Relaxed structures: V5S8

In V5S8, one S atom in 16 (site 1 of 3) was replaced by Rh or Re. All runs used one cell of 26 atoms, in which the atoms and the lattice relaxed.

Rh substituting for S (site 1 of 3) in V5S8 (C2/m), 1 in 16, spin-polarized, relaxed in r2SCAN (doubtful):
26
Lattice="0 -6.9246 0 -5.488 0 5.7877 -5.7332 0 -5.7298" pbc="T T T"
V -5.916 0 -5.43
S -6.99 -3.462 -3.725
Rh -6.726 0 -3.486
S -4.413 0 -2.025
S -3.974 -3.462 -1.848
S -7.075 -5.176 -0.993
S -7.075 -1.749 -0.993
S -1.453 -5.269 -0.902
S -1.453 -1.655 -0.902
V -8.584 -3.462 -0.216
V -3.02 0 -0.2
V -5.619 -3.462 -0.053
V -2.651 -3.462 0.215
V -8.318 0 0.245
S -9.8 -5.225 0.993
S -4.192 -5.174 0.956
S -4.192 -1.751 0.956
S -9.8 -1.7 0.993
S -7.212 -3.462 1.822
S -6.81 0 1.98
V -2.831 -4.973 2.848
V -2.831 -1.952 2.848
V -8.325 -5.407 2.9
V -8.325 -1.517 2.9
S -4.332 -3.462 3.756
S -3.839 0 3.871

Rh substituting for S (site 1 of 3) in V5S8 (C2/m), 1 in 16, spin-polarized, relaxed in PBEsol:
26
Lattice="0 -6.4909 0 -5.4284 0 5.4931 -5.71 0 -5.4753" pbc="T T T"
V -5.813 0 -5.25
S -6.912 -3.245 -3.654
Rh -6.597 0 -3.235
S -4.432 0 -1.899
S -4.003 -3.245 -1.829
S -6.988 -4.906 -1.04
S -6.988 -1.585 -1.04
S -1.379 -4.882 -0.893
S -1.379 -1.609 -0.893
V -8.43 -3.245 -0.258
V -2.909 0 -0.204
V -5.606 -3.245 -0.099
V -2.758 -3.245 0.213
V -8.307 0 0.231
S -4.247 -4.894 0.921
S -4.247 -1.597 0.921
S -9.736 -4.84 0.952
S -9.736 -1.651 0.952
S -7.099 -3.245 1.761
S -6.673 0 1.808
V -2.828 -4.602 2.694
V -2.828 -1.889 2.694
V -8.238 -5.149 2.766
V -8.238 -1.342 2.766
S -4.358 -3.245 3.638
S -3.929 0 3.692

Re substituting for S (site 1 of 3) in V5S8 (C2/m), 1 in 16, spin-polarized, relaxed in r2SCAN (doubtful):
26
Lattice="0 -7.0177 0 -5.4715 0 5.7277 -5.711 0 -5.6656" pbc="T T T"
V -6.02 0 -4.911
S -6.921 -3.509 -3.822
Re -6.846 0 -2.65
S -4.461 0 -2.098
S -4.093 -3.509 -1.928
S -7.012 -5.188 -1.008
S -7.012 -1.83 -1.008
S -1.456 -5.426 -0.809
S -1.456 -1.592 -0.809
V -3.142 0 -0.254
V -8.569 -3.509 -0.241
V -5.616 -3.509 -0.051
V -2.722 -3.509 0.064
V -8.212 0 0.241
S -9.733 -5.347 0.932
S -4.231 -5.245 0.925
S -4.231 -1.773 0.925
S -9.733 -1.671 0.932
S -7.132 -3.509 1.836
S -6.808 0 1.989
V -2.753 -4.964 2.618
V -2.753 -2.054 2.618
V -8.298 -5.35 2.89
V -8.298 -1.668 2.89
S -4.253 -3.509 3.623
S -3.493 0 3.607

Re substituting for S (site 1 of 3) in V5S8 (C2/m), 1 in 16, spin-polarized, relaxed in PBEsol:
26
Lattice="0 -6.6528 0 -5.3712 0 5.4688 -5.6671 0 -5.4676" pbc="T T T"
V -5.966 0 -4.919
S -6.781 -3.326 -3.741
Re -6.746 0 -2.679
S -4.415 0 -1.993
S -3.97 -3.326 -1.869
S -6.894 -4.934 -1.018
S -6.894 -1.719 -1.018
S -1.378 -5.06 -0.867
S -1.378 -1.592 -0.867
V -8.389 -3.326 -0.266
V -2.965 0 -0.227
V -5.536 -3.326 -0.103
V -2.72 -3.326 0.163
V -8.218 0 0.184
S -9.686 -5.023 0.919
S -4.228 -5.009 0.876
S -9.686 -1.63 0.919
S -4.228 -1.643 0.876
S -7.039 -3.326 1.756
S -6.611 0 1.784
V -2.746 -4.646 2.547
V -2.746 -2.007 2.547
V -8.167 -5.269 2.717
V -8.167 -1.383 2.717
S -3.497 0 3.482
S -4.301 -3.326 3.566
